Relaxed structures: Zr2CrZn

Films of Zr2CrZn with (110) faces were cut to different thicknesses. Each has the bulk's composition, and bare surfaces. The in-plane lattice was held at the bulk's, and all atoms relaxed.

Zr2CrZn (P4/mmm), relaxed in PBEsol:
{"group": "P4/mmm", "cell": {"a": 3.263, "c": 6.432}, "sites": [["Cr", "1c", 0.5, 0.5, 0], ["Zn", "1d", 0.5, 0.5, 0.5], ["Zr", "2g", 0, 0, 0.2355]]}

Zr2CrZn (P4/mmm), relaxed in r2SCAN+rVV10:
{"group": "P4/mmm", "cell": {"a": 3.292, "c": 6.465}, "sites": [["Cr", "1c", 0.5, 0.5, 0], ["Zn", "1d", 0.5, 0.5, 0.5], ["Zr", "2g", 0, 0, 0.2352]]}

The (110) surface of Zr2CrZn (P4/mmm), 4.6 Å film, spin-polarized, relaxed in r2SCAN:
8
Lattice="6.4945 0 0 0 4.6675 0 0 0 15.3081" pbc="T T F"
Zn 3.247 0 6.415
Zr 1.64 2.334 6.512
Zr 4.855 2.334 6.512
Cr 0 0 6.678
Cr 0 2.334 8.63
Zr 1.64 0 8.796
Zr 4.855 0 8.796
Zn 3.247 2.334 8.893

The (110) surface of Zr2CrZn (P4/mmm), 4.6 Å film, spin-polarized, relaxed in PBEsol:
8
Lattice="6.4336 0 0 0 4.6142 0 0 0 15.3081" pbc="T T F"
Zr 1.476 2.307 6.493
Zr 4.958 2.307 6.493
Zn 3.217 0 6.627
Cr 0 0 6.755
Cr 0 2.307 8.553
Zn 3.217 2.307 8.681
Zr 1.476 0 8.815
Zr 4.958 0 8.815

The (110) surface of Zr2CrZn (P4/mmm), 4.6 Å film, spin-polarized, relaxed in r2SCAN+rVV10:
8
Lattice="6.4709 0 0 0 4.6533 0 0 0 15.3081" pbc="T T F"
Zn 3.235 0 6.456
Zr 1.625 2.327 6.49
Zr 4.846 2.327 6.49
Cr 0 0 6.694
Cr 0 2.327 8.614
Zr 1.625 0 8.818
Zr 4.846 0 8.818
Zn 3.235 2.327 8.852

The (110) surface of Zr2CrZn (P4/mmm), 6.9 Å film, spin-polarized, relaxed in r2SCAN:
12
Lattice="6.4945 0 0 0 4.6675 0 0 0 17.6162" pbc="T T F"
Zn 3.247 0 6.408
Zr 1.616 2.334 6.474
Zr 4.879 2.334 6.474
Cr 0 0 6.624
Zr 1.643 0 8.808
Zr 4.852 0 8.808
Cr 0 2.334 8.808
Zn 3.247 2.334 8.808
Cr 0 0 10.993
Zr 1.616 2.334 11.142
Zr 4.879 2.334 11.142
Zn 3.247 0 11.208

The (110) surface of Zr2CrZn (P4/mmm), 6.9 Å film, spin-polarized, relaxed in PBEsol:
12
Lattice="6.4336 0 0 0 4.6142 0 0 0 17.6162" pbc="T T F"
Zn 3.217 0 6.515
Zr 1.477 2.307 6.511
Zr 4.957 2.307 6.511
Cr 0 0 6.691
Zr 1.54 0 8.808
Zr 4.894 0 8.808
Cr 0 2.307 8.808
Zn 3.217 2.307 8.808
Cr 0 0 10.925
Zn 3.217 0 11.101
Zr 1.477 2.307 11.106
Zr 4.957 2.307 11.106

The (110) surface of Zr2CrZn (P4/mmm), 6.9 Å film, spin-polarized, relaxed in r2SCAN+rVV10:
12
Lattice="6.4709 0 0 0 4.6533 0 0 0 17.6162" pbc="T T F"
Zn 3.235 0 6.426
Zr 1.606 2.327 6.47
Zr 4.865 2.327 6.47
Cr 0 0 6.631
Zr 1.634 0 8.808
Zr 4.837 0 8.808
Cr 0 2.327 8.808
Zn 3.235 2.327 8.808
Cr 0 0 10.985
Zr 1.606 2.327 11.147
Zr 4.865 2.327 11.147
Zn 3.235 0 11.191

The (110) surface of Zr2CrZn (P4/mmm), 9.2 Å film, spin-polarized, relaxed in r2SCAN:
16
Lattice="6.4945 0 0 0 4.6675 0 0 0 19.9243" pbc="T T F"
Zr 1.592 2.334 6.373
Zr 4.902 2.334 6.373
Zn 3.247 0 6.488
Cr 0 0 6.629
Cr 0 2.334 8.596
Zn 3.247 2.334 8.687
Zr 1.604 0 8.822
Zr 4.89 0 8.822
Zr 1.604 2.334 11.102
Zr 4.89 2.334 11.102
Zn 3.247 0 11.237
Cr 0 0 11.328
Cr 0 2.334 13.295
Zn 3.247 2.334 13.437
Zr 1.592 0 13.551
Zr 4.902 0 13.551

The (110) surface of Zr2CrZn (P4/mmm), 9.2 Å film, spin-polarized, relaxed in PBEsol:
16
Lattice="6.4336 0 0 0 4.6142 0 0 0 19.9243" pbc="T T F"
Zr 1.475 2.307 6.466
Zr 4.959 2.307 6.466
Zn 3.217 0 6.598
Cr 0 0 6.721
Cr 0 2.307 8.658
Zn 3.217 2.307 8.683
Zr 1.552 0 8.868
Zr 4.881 0 8.868
Zr 1.552 2.307 11.057
Zr 4.881 2.307 11.057
Zn 3.217 0 11.242
Cr 0 0 11.266
Cr 0 2.307 13.204
Zn 3.217 2.307 13.327
Zr 1.475 0 13.458
Zr 4.959 0 13.458

The (110) surface of Zr2CrZn (P4/mmm), 9.2 Å film, spin-polarized, relaxed in r2SCAN+rVV10:
16
Lattice="6.4709 0 0 0 4.6533 0 0 0 19.9243" pbc="T T F"
Zr 1.581 2.327 6.374
Zr 4.889 2.327 6.374
Zn 3.235 0 6.513
Cr 0 0 6.642
Cr 0 2.327 8.598
Zn 3.235 2.327 8.68
Zr 1.596 0 8.835
Zr 4.874 0 8.835
Zr 1.596 2.327 11.089
Zr 4.874 2.327 11.089
Zn 3.235 0 11.244
Cr 0 0 11.327
Cr 0 2.327 13.283
Zn 3.235 2.327 13.411
Zr 1.581 0 13.55
Zr 4.889 0 13.55

The (110) surface of Zr2CrZn (P4/mmm), 11.5 Å film, spin-polarized, relaxed in r2SCAN:
20
Lattice="6.4945 0 0 0 4.6675 0 0 0 22.2324" pbc="T T F"
Zn 3.247 0 6.355
Zr 1.613 2.334 6.371
Zr 4.882 2.334 6.371
Cr 0 0 6.574
Zr 1.634 0 8.733
Zr 4.86 0 8.733
Cr 0 2.334 8.657
Zn 3.247 2.334 8.725
Cr 0 0 11.116
Zn 3.247 0 11.116
Zr 1.607 2.334 11.116
Zr 4.888 2.334 11.116
Zr 1.634 0 13.499
Zr 4.86 0 13.499
Zn 3.247 2.334 13.507
Cr 0 2.334 13.576
Cr 0 0 15.658
Zn 3.247 0 15.877
Zr 1.613 2.334 15.861
Zr 4.882 2.334 15.861

The (110) surface of Zr2CrZn (P4/mmm), 11.5 Å film, spin-polarized, relaxed in PBEsol:
20
Lattice="6.4336 0 0 0 4.6142 0 0 0 22.2324" pbc="T T F"
Zr 1.484 2.307 6.479
Zr 4.95 2.307 6.479
Zn 3.217 0 6.578
Cr 0 0 6.708
Cr 0 2.307 8.668
Zn 3.217 2.307 8.745
Zr 1.534 0 8.847
Zr 4.9 0 8.847
Cr 0 0 11.116
Zn 3.217 0 11.116
Zr 1.535 2.307 11.116
Zr 4.899 2.307 11.116
Zr 1.534 0 13.385
Zr 4.9 0 13.385
Zn 3.217 2.307 13.487
Cr 0 2.307 13.565
Cr 0 0 15.525
Zn 3.217 0 15.655
Zr 1.484 2.307 15.753
Zr 4.95 2.307 15.753

The (110) surface of Zr2CrZn (P4/mmm), 11.5 Å film, spin-polarized, relaxed in r2SCAN+rVV10:
20
Lattice="6.4709 0 0 0 4.6533 0 0 0 22.2324" pbc="T T F"
Zn 3.235 0 6.392
Zr 1.602 2.327 6.379
Zr 4.869 2.327 6.379
Cr 0 0 6.593
Cr 0 2.327 8.663
Zn 3.235 2.327 8.729
Zr 1.623 0 8.752
Zr 4.848 0 8.752
Cr 0 0 11.116
Zn 3.235 0 11.116
Zr 1.598 2.327 11.116
Zr 4.873 2.327 11.116
Zr 1.623 0 13.48
Zr 4.848 0 13.48
Zn 3.235 2.327 13.503
Cr 0 2.327 13.57
Cr 0 0 15.639
Zn 3.235 0 15.84
Zr 1.602 2.327 15.854
Zr 4.869 2.327 15.854
